Relaxed structures: RbBiO2

In RbBiO2, every Rb atom was replaced by Li, K or Ag. Each began in the structure of RbBiO2, and the atoms and the lattice relaxed within its symmetry.

RbBiO2 (R-3m), unstable to distortion according to a learned potential, relaxed in PBEsol (our DFT code):
{"group": "R-3m", "cell": {"a": 3.609, "c": 19.441}, "sites": [["Bi", "3a", 0, 0, 0], ["O", "6c", 0, 0, 0.2686], ["Rb", "3b", 0, 0, 0.5]]}

RbBiO2 (R-3m), unstable to distortion according to a learned potential, relaxed in revPBE+D3(BJ) (VASP):
{"group": "R-3m", "cell": {"a": 3.63, "c": 19.692}, "sites": [["Bi", "3a", 0, 0, 0], ["O", "6c", 0, 0, 0.2686], ["Rb", "3b", 0, 0, 0.5]]}

RbBiO2 (R-3m), unstable to distortion according to a learned potential, relaxed in r2SCAN+SOC (our DFT code):
{"group": "R-3m", "cell": {"a": 3.63, "c": 19.582}, "sites": [["Bi", "3a", 0, 0, 0], ["O", "6c", 0, 0, 0.269], ["Rb", "3b", 0, 0, 0.5]]}

RbBiO2 (R-3m), unstable to distortion according to a learned potential, relaxed in BLYP (SIESTA):
{"group": "R-3m", "cell": {"a": 3.725, "c": 19.903}, "sites": [["Bi", "3a", 0, 0, 0], ["O", "6c", 0, 0, 0.2685], ["Rb", "3b", 0, 0, 0.5]]}

LiBiO2 (R-3m), unstable to distortion according to a learned potential, relaxed in PBEsol (our DFT code):
{"group": "R-3m", "cell": {"a": 3.43, "c": 15.639}, "sites": [["Bi", "3a", 0, 0, 0], ["Li", "3b", 0, 0, 0.5], ["O", "6c", 0, 0, 0.2466]]}

LiBiO2 (R-3m), unstable to distortion according to a learned potential, relaxed in revPBE+D3(BJ) (VASP):
{"group": "R-3m", "cell": {"a": 3.429, "c": 15.385}, "sites": [["Bi", "3a", 0, 0, 0], ["Li", "3b", 0, 0, 0.5], ["O", "6c", 0, 0, 0.244]]}

LiBiO2 (R-3m), unstable to distortion according to a learned potential, relaxed in r2SCAN+SOC (our DFT code):
{"group": "R-3m", "cell": {"a": 3.444, "c": 15.697}, "sites": [["Bi", "3a", 0, 0, 0], ["Li", "3b", 0, 0, 0.5], ["O", "6c", 0, 0, 0.2467]]}

LiBiO2 (R-3m), unstable to distortion according to a learned potential, relaxed in BLYP (SIESTA):
{"group": "R-3m", "cell": {"a": 3.523, "c": 16.149}, "sites": [["Bi", "3a", 0, 0, 0], ["Li", "3b", 0, 0, 0.5], ["O", "6c", 0, 0, 0.2474]]}

KBiO2 (R-3m), unstable to distortion according to a learned potential, relaxed in PBEsol (our DFT code):
{"group": "R-3m", "cell": {"a": 3.575, "c": 18.635}, "sites": [["Bi", "3a", 0, 0, 0], ["K", "3b", 0, 0, 0.5], ["O", "6c", 0, 0, 0.2647]]}

KBiO2 (R-3m), unstable to distortion according to a learned potential, relaxed in revPBE+D3(BJ) (VASP):
{"group": "R-3m", "cell": {"a": 3.592, "c": 18.818}, "sites": [["Bi", "3a", 0, 0, 0], ["K", "3b", 0, 0, 0.5], ["O", "6c", 0, 0, 0.2646]]}

KBiO2 (R-3m), unstable to distortion according to a learned potential, relaxed in r2SCAN+SOC (our DFT code):
{"group": "R-3m", "cell": {"a": 3.596, "c": 18.705}, "sites": [["Bi", "3a", 0, 0, 0], ["K", "3b", 0, 0, 0.5], ["O", "6c", 0, 0, 0.265]]}

KBiO2 (R-3m), unstable to distortion according to a learned potential, relaxed in BLYP (SIESTA):
{"group": "R-3m", "cell": {"a": 3.684, "c": 19.014}, "sites": [["Bi", "3a", 0, 0, 0], ["K", "3b", 0, 0, 0.5], ["O", "6c", 0, 0, 0.2645]]}

AgBiO2 (R-3m), unstable to distortion according to a learned potential, relaxed in revPBE+D3(BJ) (VASP):
{"group": "R-3m", "cell": {"a": 3.59, "c": 16.412}, "sites": [["Ag", "3b", 0, 0, 0.5], ["Bi", "3a", 0, 0, 0], ["O", "6c", 0, 0, 0.2573]]}

AgBiO2 (R-3m), unstable to distortion according to a learned potential, relaxed in r2SCAN+SOC (our DFT code):
{"group": "R-3m", "cell": {"a": 3.577, "c": 16.633}, "sites": [["Ag", "3b", 0, 0, 0.5], ["Bi", "3a", 0, 0, 0], ["O", "6c", 0, 0, 0.2576]]}

AgBiO2 (R-3m), unstable to distortion according to a learned potential, relaxed in BLYP (SIESTA):
{"group": "R-3m", "cell": {"a": 3.639, "c": 17.585}, "sites": [["Ag", "3b", 0, 0, 0.5], ["Bi", "3a", 0, 0, 0], ["O", "6c", 0, 0, 0.2595]]}

KBiO2 (R-3m), held on the lattice of RbBiO2, relaxed in PBEsol (our DFT code):
{"group": "R-3m", "cell": {"a": 3.609, "c": 19.441}, "sites": [["Bi", "3a", 0, 0, 0], ["K", "3b", 0, 0, 0.5], ["O", "6c", 0, 0, 0.267]]}

KBiO2 (R-3m), held on the lattice of RbBiO2, relaxed in revPBE+D3(BJ) (VASP):
{"group": "R-3m", "cell": {"a": 3.63, "c": 19.692}, "sites": [["Bi", "3a", 0, 0, 0], ["K", "3b", 0, 0, 0.5], ["O", "6c", 0, 0, 0.2668]]}

KBiO2 (R-3m), held on the lattice of RbBiO2, relaxed in r2SCAN+SOC (our DFT code):
{"group": "R-3m", "cell": {"a": 3.63, "c": 19.583}, "sites": [["Bi", "3a", 0, 0, 0], ["K", "3b", 0, 0, 0.5], ["O", "6c", 0, 0, 0.2672]]}

KBiO2 (R-3m), held on the lattice of RbBiO2, relaxed in BLYP (SIESTA):
{"group": "R-3m", "cell": {"a": 3.725, "c": 19.902}, "sites": [["Bi", "3a", 0, 0, 0], ["K", "3b", 0, 0, 0.5], ["O", "6c", 0, 0, 0.2668]]}
